Relaxed structures: Hf2ZrTiO8

Biaxial strain was applied to Hf2ZrTiO8 in the (001) plane. Positive strain is tensile. Indices refer to the conventional cell of the ordered crystal (P2). The atoms and the rest of the lattice relaxed, so that the only stress is the imposed one.

Hf2ZrTiO8 (P2), -2% biaxial strain in the (001) plane, relaxed in PBEsol (VASP):
{"group": "P2", "cell": {"a": 5.438, "b": 5.445, "c": 5.961, "beta": 117.0}, "sites": [["Hf", "1a", 0, 0.0035, 0], ["Hf", "1d", 0.5, 0.751, 0.5], ["O", "2e", 0.192, 0.2484, 0.8851], ["O", "2e", 0.1969, 0.0087, 0.4069], ["O", "2e", 0.2878, 0.4921, 0.5895], ["O", "2e", 0.3026, 0.751, 0.1068], ["Ti", "1b", 0, 0.2502, 0.5], ["Zr", "1c", 0.5, 0.4949, 0]]}

Hf2ZrTiO8 (P2), -1% biaxial strain in the (001) plane, relaxed in PBEsol (VASP):
{"group": "P2", "cell": {"a": 5.494, "b": 5.5, "c": 5.907, "beta": 117.56}, "sites": [["Hf", "1a", 0, 0.0036, 0], ["Hf", "1d", 0.5, 0.7511, 0.5], ["O", "2e", 0.1934, 0.2483, 0.8879], ["O", "2e", 0.1991, 0.0085, 0.4105], ["O", "2e", 0.2863, 0.4923, 0.5859], ["O", "2e", 0.3004, 0.751, 0.1025], ["Ti", "1b", 0, 0.2503, 0.5], ["Zr", "1c", 0.5, 0.4947, 0]]}

Hf2ZrTiO8 (P2), +1% biaxial strain in the (001) plane, relaxed in PBEsol (VASP):
{"group": "P2", "cell": {"a": 5.605, "b": 5.611, "c": 5.812, "beta": 118.71}, "sites": [["Hf", "1a", 0, 0.0038, 0], ["Hf", "1d", 0.5, 0.7512, 0.5], ["O", "2e", 0.1959, 0.2484, 0.8934], ["O", "2e", 0.2032, 0.0079, 0.4175], ["O", "2e", 0.2838, 0.4926, 0.5792], ["O", "2e", 0.2961, 0.7513, 0.0939], ["Ti", "1b", 0, 0.2502, 0.5], ["Zr", "1c", 0.5, 0.4946, 0]]}

Hf2ZrTiO8 (P2), +2% biaxial strain in the (001) plane, relaxed in PBEsol (VASP):
{"group": "P2", "cell": {"a": 5.66, "b": 5.667, "c": 5.77, "beta": 119.23}, "sites": [["Hf", "1a", 0, 0.0037, 0], ["Hf", "1d", 0.5, 0.7515, 0.5], ["O", "2e", 0.1971, 0.2482, 0.896], ["O", "2e", 0.2052, 0.0077, 0.4206], ["O", "2e", 0.2826, 0.4929, 0.5762], ["O", "2e", 0.294, 0.7513, 0.0899], ["Ti", "1b", 0, 0.2502, 0.5], ["Zr", "1c", 0.5, 0.4945, 0]]}

Hf2ZrTiO8 (P2), +2% biaxial strain in the (001) plane, other dimensions held, relaxed in PBEsol (VASP):
{"group": "P2", "cell": {"a": 5.66, "b": 5.667, "c": 5.883, "beta": 118.61}, "sites": [["Hf", "1a", 0, 0.0036, 0], ["Hf", "1d", 0.5, 0.7514, 0.5], ["O", "2e", 0.195, 0.2482, 0.8917], ["O", "2e", 0.2018, 0.0079, 0.4144], ["O", "2e", 0.2854, 0.4929, 0.5824], ["O", "2e", 0.2973, 0.7512, 0.0967], ["Ti", "1b", 0, 0.2502, 0.5], ["Zr", "1c", 0.5, 0.4946, 0]]}
